Crystal record: In2GeS (I-42d)

The starting structure is a calculated one from the Alexandria database (agm002883667).

How was it computed?
VASP relaxed the cell in HSE06, with PBE PAW potentials (S, Ge_d, In_d), a 500 eV cutoff, Gaussian smearing of 0.02 eV, 25% exact exchange screened at 0.2 1/Å, Pulay mixing, and energies, forces and stresses corrected to twice the k-points along each axis by r2SCAN's change. A copy was also relaxed with r2SCAN (VASP) and the machine-learned potential PET-OMAD-S.

Computing times, on virtual CPUs of a shared Intel Xeon server
Method | k-points | One run
HSE06 (VASP) | 3×3×3 | 7.3 min on 12 CPUs
r2SCAN (VASP) | 6×6×6 | 5.6 min on 2 CPUs
SCAN (VASP) | 6×6×6 | 15 min on 1 CPU
TASK (VASP) | 6×6×6 | 27 min on 2 CPUs
sX-LDA (VASP) | 3×3×3 | 19 min on 8 CPUs
PET-OMAD-S | n/a | under 1 s on 1 CPU
One run is the wall time to compute the 8-atom cell from scratch, at fixed geometry with those k-points, plus any analysis of its bands, orbitals and charges, which differs between methods. Semilocal runs correct the energies, forces and stresses of HSE06 (VASP) and sX-LDA (VASP) for a coarse k-mesh, and a single run's time leaves them out.

The formation energy's elemental references include the S8 molecule. The HSE06 k-mesh is coarse, which can put its gap about 0.05 eV off.

Where are the atoms?
The crystal is tetragonal (I-42d). Its primitive cell in extended XYZ format, in Å:
8
Lattice="-3.0071 3.0071 6.1634 3.0071 -3.0071 6.1634 3.0071 3.0071 -6.1634" pbc="T T T"
S 3.007 0 3.082
S 0 0 6.163
Ge 0 3.007 3.082
Ge 0 0 0
In 1.504 1.548 4.623
In 1.548 -1.504 7.704
In 1.504 1.459 -1.541
In 1.459 4.511 1.541

What is known of its stability?
At 0 K, PET-OMAD-S finds no imaginary vibration in a supercell of 64 atoms.

What does the calculation predict?
Property | Method and value
Band gap (eV) | HSE06 gives 0.60, r2SCAN gives 0.33
Formation energy (eV/atom) | HSE06 gives −0.278, r2SCAN gives −0.344, PET-OMAD-S gives −0.210
Volume per atom (Å³) | HSE06 gives 27.87, r2SCAN gives 27.80, PET-OMAD-S gives 27.55
Bulk modulus (GPa) | PET-OMAD-S gives 47

In HSE06 the valence edge is mainly Ge p, In p and S p; the conduction edge is mainly In s and Ge s. Local-orbital WC in the program GPAW disagrees on the band gap, giving 0.00 eV. LDA in the program VASP disagrees on the band gap, giving 0.00 eV.